Relaxed structures: TaTi3Si4

In TaTi3Si4, one Ta atom in 4 was replaced by Zr, Nb or W. All runs used one cell of 32 atoms, in which the atoms and the lattice relaxed.

TaTi3Si4 (Pmmm), relaxed in PBE:
{"group": "Pmmm", "cell": {"a": 3.602, "b": 4.4, "c": 7.563}, "sites": [["Si", "2r", 0, 0.5, 0.2495], ["Si", "2s", 0.5, 0, 0.2454], ["Ta", "1c", 0, 0, 0.5], ["Ti", "1a", 0, 0, 0], ["Ti", "1f", 0.5, 0.5, 0], ["Ti", "1h", 0.5, 0.5, 0.5]]}

Zr substituting for Ta in TaTi3Si4 (Pmmm), 1 in 4, relaxed in PBE:
{"group": "Fmmm", "cell": {"a": 8.761, "b": 14.541, "c": 15.183}, "sites": [["Si", "16j", 0.25, 0.25, 0.1262], ["Si", "16m", 0, 0.1242, 0.1283], ["Si", "16m", 0, 0.1285, 0.3721], ["Si", "16n", 0.2395, 0, 0.1261], ["Ta", "4a", 0, 0, 0], ["Ta", "8h", 0, 0.2492, 0], ["Ti", "8c", 0, 0.25, 0.25], ["Ti", "8i", 0, 0, 0.2539], ["Ti", "16k", 0.25, 0.1253, 0.25], ["Ti", "16o", 0.2469, 0.1269, 0], ["Zr", "4b", 0, 0, 0.5]]}

Nb substituting for Ta in TaTi3Si4 (Pmmm), 1 in 4, relaxed in PBE:
{"group": "Fmmm", "cell": {"a": 8.798, "b": 14.407, "c": 15.132}, "sites": [["Nb", "4b", 0, 0, 0.5], ["Si", "16j", 0.25, 0.25, 0.1252], ["Si", "16m", 0, 0.125, 0.1273], ["Si", "16m", 0, 0.1251, 0.3727], ["Si", "16n", 0.2498, 0, 0.1254], ["Ta", "4a", 0, 0, 0], ["Ta", "8h", 0, 0.2498, 0.5], ["Ti", "8c", 0, 0.25, 0.25], ["Ti", "8i", 0, 0, 0.2501], ["Ti", "16k", 0.25, 0.1251, 0.25], ["Ti", "16o", 0.2498, 0.125, 0]]}

W substituting for Ta in TaTi3Si4 (Pmmm), 1 in 4, relaxed in PBE:
{"group": "Fmmm", "cell": {"a": 8.848, "b": 14.301, "c": 15.093}, "sites": [["Si", "16j", 0.25, 0.25, 0.1246], ["Si", "16m", 0, 0.1226, 0.3731], ["Si", "16m", 0, 0.1255, 0.1269], ["Si", "16n", 0.2465, 0, 0.3747], ["Ta", "4a", 0, 0, 0], ["Ta", "8h", 0, 0.2492, 0.5], ["Ti", "8c", 0, 0.25, 0.25], ["Ti", "8i", 0, 0, 0.2476], ["Ti", "16k", 0.25, 0.1249, 0.25], ["Ti", "16o", 0.2487, 0.1238, 0.5], ["W", "4b", 0, 0, 0.5]]}
